Relaxed structures: GaAlP2

In GaAlP2, every Ga atom was replaced by B or In. Each began in the structure of GaAlP2, and the atoms and the lattice relaxed within its symmetry.

InAlP2 (P-4m2), held on the lattice of GaAlP2, relaxed in LDA (CP2K):
{"group": "P-4m2", "cell": {"a": 3.832, "c": 5.411}, "sites": [["Al", "1c", 0.5, 0.5, 0.5], ["In", "1a", 0, 0, 0], ["P", "2g", 0, 0.5, 0.7259]]}
